Orthorhombic NbTaSiGe from first principles

This crystal was modelled from ZrTiSiGe (Pmm2; itself made from TiSi by substitution) by replacing Zr by Nb, then replacing Ti by Ta.

How was it computed?
Structure relaxed by PBE in the program VASP. Relaxed separately: the machine-learned potential PET-MAD-S 1.6.

Computing times, on virtual CPUs of a shared server
Method | k-points | One run
PBE (VASP) | 11×10×8 | 2.5 min on 1 CPU
PET-MAD-S 1.6 | n/a | under 1 s on 1 CPU
One run is the wall time to compute the 4-atom cell from scratch, at fixed geometry with those k-points, plus any analysis of its bands, orbitals and charges, which differs between methods.

A machine-learned potential finds that this structure, once disturbed, distorts and gains at least 68 meV per atom. The density of states is a broadened average over interpolated bands, and can be 20% or more from the value at the Fermi level itself. The Fermi velocity is from interpolated bands, which at times puts it 10 to 20% too low.

Where are the atoms?
The crystal is orthorhombic, Pmmm (No. 47), with a = 3.556 Å, b = 3.873 Å, c = 4.778 Å. Its sites are Si 1f (1/2, 1/2, 0); Ta 1a (0, 0, 0); Ge 1g (0, 1/2, 1/2); Nb 1d (1/2, 0, 1/2).

What does the calculation predict?
Property | PBE | PET-MAD-S 1.6
Formation energy (eV/atom) | −0.201 | −0.191
Volume per atom (Å³) | 16.45 | 16.40
Bulk modulus (GPa) | n/a | 159
Density of states at E_F (states/eV per atom) | 0.48 | n/a
Mean Fermi velocity (10⁵ m/s) | 7.1 | n/a

It has no band gap in PBE, and the states at the Fermi level are mainly Nb d and Ta d.

What is known of its stability?
At 0 K, PET-MAD-S 1.6 finds it unstable, with imaginary vibration at the zone centre (down to 90i cm⁻¹).